Relaxed structures: Ga3AlSe4

The amount of In in Ga3AlSe4 was varied, by putting it in place of one Al atom (site 2 of 2) in cells of 64 and 32 atoms. In each cell the atoms and the lattice relaxed.

Ga3AlSe4 (P3m1), relaxed in r2SCAN+rVV10 (our DFT code):
{"group": "P3m1", "cell": {"a": 3.752, "c": 32.324}, "sites": [["Al", "1a", 0, 0, 0.7116], ["Al", "1c", "2/3", "1/3", 0.9631], ["Ga", "1a", 0, 0, 0.7886], ["Ga", "1b", "1/3", "2/3", 0.2134], ["Ga", "1b", "1/3", "2/3", 0.2886], ["Ga", "1c", "2/3", "1/3", 0.0401], ["Ga", "1c", "2/3", "1/3", 0.4627], ["Ga", "1c", "2/3", "1/3", 0.5379], ["Se", "1a", 0, 0, 0.0763], ["Se", "1a", 0, 0, 0.9282], ["Se", "1b", "1/3", "2/3", 0.4269], ["Se", "1b", "1/3", "2/3", 0.5738], ["Se", "1c", "2/3", "1/3", 0.1777], ["Se", "1c", "2/3", "1/3", 0.3246], ["Se", "1c", "2/3", "1/3", 0.6767], ["Se", "1c", "2/3", "1/3", 0.8248]]}

In substituting for Al (site 2 of 2) in Ga3AlSe4 (P3m1), 12.5% In, relaxed in HSE06+D3 (VASP):
{"group": "P3m1", "cell": {"a": 7.525, "c": 32.985}, "sites": [["Al", "1c", "2/3", "1/3", 0.7115], ["Al", "3d", 0.0071, 0.5035, 0.9623], ["Al", "3d", 0.1666, 0.3333, 0.7115], ["Ga", "1a", 0, 0, 0.0471], ["Ga", "1a", 0, 0, 0.4633], ["Ga", "1a", 0, 0, 0.5376], ["Ga", "1b", "1/3", "2/3", 0.2142], ["Ga", "1b", "1/3", "2/3", 0.2885], ["Ga", "1c", "2/3", "1/3", 0.7871], ["Ga", "3d", 0, 0.5, 0.4633], ["Ga", "3d", 0, 0.5, 0.5376], ["Ga", "3d", 0.0021, 0.501, 0.0385], ["Ga", "3d", 0.1666, 0.3332, 0.7872], ["Ga", "3d", 0.3333, 0.1666, 0.2886], ["Ga", "3d", 0.3336, 0.1668, 0.2144], ["In", "1a", 0, 0, 0.9688], ["Se", "1a", 0, 0, 0.1796], ["Se", "1a", 0, 0, 0.3236], ["Se", "1a", 0, 0, 0.6776], ["Se", "1a", 0, 0, 0.8225], ["Se", "1b", "1/3", "2/3", 0.4285], ["Se", "1b", "1/3", "2/3", 0.5726], ["Se", "1c", "2/3", "1/3", 0.0732], ["Se", "1c", "2/3", "1/3", 0.931], ["Se", "3d", 0.0001, 0.5, 0.6776], ["Se", "3d", 0.0001, 0.5001, 0.3236], ["Se", "3d", 0.1709, 0.3418, 0.0766], ["Se", "3d", 0.1714, 0.3429, 0.9271], ["Se", "3d", 0.3333, 0.1667, 0.5726], ["Se", "3d", 0.3333, 0.1667, 0.4285], ["Se", "3d", 0.5001, 0.0002, 0.8224], ["Se", "3d", 0.5001, 0.0003, 0.1795]]}

In substituting for Al (site 2 of 2) in Ga3AlSe4 (P3m1), 12.5% In, relaxed in rVV10 (our DFT code):
{"group": "P3m1", "cell": {"a": 7.692, "c": 32.257}, "sites": [["Al", "1c", "2/3", "1/3", 0.7102], ["Al", "3d", 0.0067, 0.5034, 0.9605], ["Al", "3d", 0.1666, 0.3332, 0.7104], ["Ga", "1a", 0, 0, 0.0498], ["Ga", "1a", 0, 0, 0.4621], ["Ga", "1a", 0, 0, 0.5389], ["Ga", "1b", "1/3", "2/3", 0.2127], ["Ga", "1b", "1/3", "2/3", 0.2896], ["Ga", "1c", "2/3", "1/3", 0.7881], ["Ga", "3d", 0.0007, 0.5003, 0.0391], ["Ga", "3d", 0.1665, 0.333, 0.7883], ["Ga", "3d", 0.3332, 0.1666, 0.2897], ["Ga", "3d", 0.3336, 0.1668, 0.2129], ["Ga", "3d", 0.5, 0, 0.5389], ["Ga", "3d", 0.5, 0, 0.4621], ["In", "1a", 0, 0, 0.9686], ["Se", "1a", 0, 0, 0.1766], ["Se", "1a", 0, 0, 0.3264], ["Se", "1a", 0, 0, 0.6752], ["Se", "1a", 0, 0, 0.8254], ["Se", "1b", "1/3", "2/3", 0.4257], ["Se", "1b", "1/3", "2/3", 0.5756], ["Se", "1c", "2/3", "1/3", 0.076], ["Se", "1c", "2/3", "1/3", 0.9281], ["Se", "3d", 0.0002, 0.5001, 0.3263], ["Se", "3d", 0.0002, 0.5001, 0.6753], ["Se", "3d", 0.1715, 0.343, 0.9245], ["Se", "3d", 0.1717, 0.3434, 0.0794], ["Se", "3d", 0.3333, 0.1667, 0.4257], ["Se", "3d", 0.3333, 0.1667, 0.5756], ["Se", "3d", 0.5002, 0.0004, 0.8251], ["Se", "3d", 0.5003, 0.0005, 0.1764]]}

In substituting for Al (site 2 of 2) in Ga3AlSe4 (P3m1), 12.5% In, relaxed in r2SCAN+D3(BJ) (our DFT code):
{"group": "P3m1", "cell": {"a": 7.521, "c": 32.358}, "sites": [["Al", "1c", "2/3", "1/3", 0.711], ["Al", "3d", 0.0071, 0.5035, 0.9614], ["Al", "3d", 0.1666, 0.3333, 0.7111], ["Ga", "1a", 0, 0, 0.0483], ["Ga", "1a", 0, 0, 0.4628], ["Ga", "1a", 0, 0, 0.5379], ["Ga", "1b", "1/3", "2/3", 0.2139], ["Ga", "1b", "1/3", "2/3", 0.289], ["Ga", "1c", "2/3", "1/3", 0.7877], ["Ga", "3d", 0, 0.5, 0.4628], ["Ga", "3d", 0, 0.5, 0.5379], ["Ga", "3d", 0.0017, 0.5008, 0.0388], ["Ga", "3d", 0.1666, 0.3332, 0.7878], ["Ga", "3d", 0.3332, 0.1666, 0.2892], ["Ga", "3d", 0.3335, 0.1667, 0.2141], ["In", "1a", 0, 0, 0.9689], ["Se", "1a", 0, 0, 0.1786], ["Se", "1a", 0, 0, 0.3249], ["Se", "1a", 0, 0, 0.6764], ["Se", "1a", 0, 0, 0.8238], ["Se", "1b", "1/3", "2/3", 0.4273], ["Se", "1b", "1/3", "2/3", 0.5736], ["Se", "1c", "2/3", "1/3", 0.0744], ["Se", "1c", "2/3", "1/3", 0.9295], ["Se", "3d", 0.0001, 0.5001, 0.6764], ["Se", "3d", 0.0001, 0.5001, 0.3248], ["Se", "3d", 0.171, 0.3419, 0.9257], ["Se", "3d", 0.1712, 0.3424, 0.0778], ["Se", "3d", 0.3333, 0.1667, 0.5736], ["Se", "3d", 0.3333, 0.1667, 0.4273], ["Se", "3d", 0.5001, 0.0003, 0.8237], ["Se", "3d", 0.5002, 0.0004, 0.1786]]}

In substituting for Al (site 2 of 2) in Ga3AlSe4 (P3m1), 12.5% In, relaxed in r2SCAN+rVV10 (our DFT code):
{"group": "P3m1", "cell": {"a": 7.524, "c": 32.355}, "sites": [["Al", "1c", "2/3", "1/3", 0.7109], ["Al", "3d", 0.007, 0.5035, 0.9615], ["Al", "3d", 0.1666, 0.3333, 0.711], ["Ga", "1a", 0, 0, 0.0485], ["Ga", "1a", 0, 0, 0.4626], ["Ga", "1a", 0, 0, 0.5378], ["Ga", "1b", "1/3", "2/3", 0.2139], ["Ga", "1b", "1/3", "2/3", 0.2891], ["Ga", "1c", "2/3", "1/3", 0.7877], ["Ga", "3d", 0, 0.5, 0.5378], ["Ga", "3d", 0, 0.5, 0.4626], ["Ga", "3d", 0.0017, 0.5008, 0.039], ["Ga", "3d", 0.1666, 0.3332, 0.7878], ["Ga", "3d", 0.3332, 0.1666, 0.2892], ["Ga", "3d", 0.3335, 0.1667, 0.2141], ["In", "1a", 0, 0, 0.969], ["Se", "1a", 0, 0, 0.1785], ["Se", "1a", 0, 0, 0.325], ["Se", "1a", 0, 0, 0.6761], ["Se", "1a", 0, 0, 0.824], ["Se", "1b", "1/3", "2/3", 0.4271], ["Se", "1b", "1/3", "2/3", 0.5736], ["Se", "1c", "2/3", "1/3", 0.0747], ["Se", "1c", "2/3", "1/3", 0.9294], ["Se", "3d", 0.0001, 0.5001, 0.3249], ["Se", "3d", 0.0001, 0.5001, 0.6761], ["Se", "3d", 0.1708, 0.3417, 0.9256], ["Se", "3d", 0.1712, 0.3424, 0.0781], ["Se", "3d", 0.3333, "1/6", 0.5736], ["Se", "3d", 0.3333, 0.1667, 0.4271], ["Se", "3d", 0.5002, 0.0003, 0.8238], ["Se", "3d", 0.5002, 0.0004, 0.1785]]}

In substituting for Al (site 2 of 2) in Ga3AlSe4 (P3m1), 25% In, relaxed in HSE06+D3 (VASP) (doubtful: two programs disagree under rVV10):
32
Lattice="1.8847 -3.2644 0 1.8847 3.2644 0 0 0 65.9693" pbc="T T T"
Ga 1.885 -1.088 1.298
Se 0 0 2.456
Se 1.885 -1.088 5.883
Ga 1.885 1.088 7.029
Ga 1.885 1.088 9.479
Se 1.885 -1.088 10.629
Se 1.885 1.088 14.079
Ga 1.885 -1.088 15.224
Ga 1.885 -1.088 17.673
Se 1.885 1.088 18.824
Se 1.885 -1.088 22.265
Al 0 0 23.382
Ga 0 0 25.877
Se 1.885 -1.088 27.034
Se 0 0 30.425
In 1.885 -1.088 31.814
Ga 1.885 -1.088 34.43
Se 0 0 35.587
Se 1.885 -1.088 38.984
Ga 1.885 1.088 40.129
Ga 1.885 1.088 42.579
Se 1.885 -1.088 43.729
Se 1.885 1.088 47.179
Ga 1.885 -1.088 48.325
Ga 1.885 -1.088 50.774
Se 1.885 1.088 51.925
Se 1.885 -1.088 55.389
Al 0 0 56.507
Ga 0 0 59.002
Se 1.885 -1.088 60.16
Se 0 0 63.654
Al 1.885 -1.088 64.772

In substituting for Al (site 2 of 2) in Ga3AlSe4 (P3m1), 25% In, relaxed in rVV10 (our DFT code) (doubtful: two programs disagree under rVV10):
32
Lattice="1.9268 -3.3373 0 1.9268 3.3373 0 0 0 64.5927" pbc="T T T"
Ga 1.927 -1.112 1.304
Se 0 0 2.492
Se 1.927 -1.112 5.657
Ga 1.927 1.112 6.828
Ga 1.927 1.112 9.307
Se 1.927 -1.112 10.486
Se 1.927 1.112 13.692
Ga 1.927 -1.112 14.864
Ga 1.927 -1.112 17.342
Se 1.927 1.112 18.52
Se 1.927 -1.112 21.72
Al 0 0 22.849
Ga 0 0 25.362
Se 1.927 -1.112 26.549
Se 0 0 29.69
In 1.927 -1.112 31.111
Ga 1.927 -1.112 33.766
Se 0 0 34.952
Se 1.927 -1.112 38.085
Ga 1.927 1.112 39.256
Ga 1.927 1.112 41.734
Se 1.927 -1.112 42.912
Se 1.927 1.112 46.11
Ga 1.927 -1.112 47.283
Ga 1.927 -1.112 49.761
Se 1.927 1.112 50.94
Se 1.927 -1.112 54.16
Al 0 0 55.289
Ga 0 0 57.804
Se 1.927 -1.112 58.992
Se 0 0 62.252
Al 1.927 -1.112 63.382

In substituting for Al (site 2 of 2) in Ga3AlSe4 (P3m1), 25% In, relaxed in r2SCAN+D3(BJ) (our DFT code) (doubtful: two programs disagree under rVV10):
32
Lattice="1.8835 -3.2624 0 1.8835 3.2624 0 0 0 64.8146" pbc="T T T"
Ga 1.884 -1.087 1.288
Se 0 0 2.448
Se 1.884 -1.087 5.745
Ga 1.884 1.087 6.891
Ga 1.884 1.087 9.322
Se 1.884 -1.087 10.473
Se 1.884 1.087 13.791
Ga 1.884 -1.087 14.937
Ga 1.884 -1.087 17.368
Se 1.884 1.087 18.519
Se 1.884 -1.087 21.834
Al 0 0 22.953
Ga 0 0 25.435
Se 1.884 -1.087 26.595
Se 0 0 29.849
In 1.884 -1.087 31.249
Ga 1.884 -1.087 33.855
Se 0 0 35.013
Se 1.884 -1.087 38.28
Ga 1.884 1.087 39.425
Ga 1.884 1.087 41.856
Se 1.884 -1.087 43.007
Se 1.884 1.087 46.321
Ga 1.884 -1.087 47.467
Ga 1.884 -1.087 49.898
Se 1.884 1.087 51.049
Se 1.884 -1.087 54.383
Al 0 0 55.502
Ga 0 0 57.985
Se 1.884 -1.087 59.146
Se 0 0 62.5
Al 1.884 -1.087 63.619

In substituting for Al (site 2 of 2) in Ga3AlSe4 (P3m1), 25% In, relaxed in r2SCAN+rVV10 (our DFT code):
32
Lattice="1.8841 -3.2633 0 1.8841 3.2633 0 0 0 64.8097" pbc="T T T"
Ga 1.884 -1.088 1.295
Se 0 0 2.459
Se 1.884 -1.088 5.737
Ga 1.884 1.088 6.886
Ga 1.884 1.088 9.318
Se 1.884 -1.088 10.472
Se 1.884 1.088 13.778
Ga 1.884 -1.088 14.927
Ga 1.884 -1.088 17.359
Se 1.884 1.088 18.513
Se 1.884 -1.088 21.823
Al 0 0 22.946
Ga 0 0 25.433
Se 1.884 -1.088 26.596
Se 0 0 29.844
In 1.884 -1.088 31.247
Ga 1.884 -1.088 33.854
Se 0 0 35.015
Se 1.884 -1.088 38.277
Ga 1.884 1.088 39.425
Ga 1.884 1.088 41.857
Se 1.884 -1.088 43.011
Se 1.884 1.088 46.317
Ga 1.884 -1.088 47.466
Ga 1.884 -1.088 49.898
Se 1.884 1.088 51.052
Se 1.884 -1.088 54.375
Al 0 0 55.499
Ga 0 0 57.987
Se 1.884 -1.088 59.15
Se 0 0 62.494
Al 1.884 -1.088 63.618
